Relaxed structures: AlN

The amount of Ge in AlN was varied, by putting it in place of one Al atom in cells of 54, 32 and 16 atoms. In each cell the atoms and the lattice relaxed.

Ge substituting for Al in AlN (F-43m), 3.7% Ge, spin-polarized, relaxed in PBEsol (VASP):
{"group": "F-43m", "cell": {"a": 13.137}, "sites": [["Al", "16e", 0.1664, 0.1664, 0.6664], ["Al", "16e", 0.1667, 0.1667, 0.3333], ["Al", "24f", 0, 0, 0.3337], ["Al", "48h", 0.0013, 0.1679, 0.1679], ["Ge", "4a", 0, 0, 0], ["N", "4c", 0.25, 0.25, 0.25], ["N", "16e", 0.0828, 0.0828, 0.9172], ["N", "16e", 0.0833, 0.0833, 0.5833], ["N", "24g", 0.0836, 0.25, 0.75], ["N", "48h", 0.0832, 0.0832, 0.25]]}

Ge substituting for Al in AlN (F-43m), 6.25% Ge, relaxed in PBEsol (VASP):
{"group": "I-43m", "cell": {"a": 8.762}, "sites": [["Al", "6b", 0, 0, 0.5], ["Al", "24g", 0.0018, 0.2515, 0.7485], ["Ge", "2a", 0, 0, 0], ["N", "8c", 0.1242, 0.1242, 0.1242], ["N", "24g", 0.1251, 0.3748, 0.3748]]}

Ge substituting for Al in AlN (F-43m), 12.5% Ge, relaxed in PBEsol (VASP):
{"group": "F-43m", "cell": {"a": 8.791}, "sites": [["Al", "4b", 0, 0, 0.5], ["Al", "24g", 0.0028, 0.25, 0.25], ["Ge", "4a", 0, 0, 0], ["N", "16e", 0.1249, 0.1249, 0.3751], ["N", "16e", 0.1256, 0.1256, 0.8744]]}
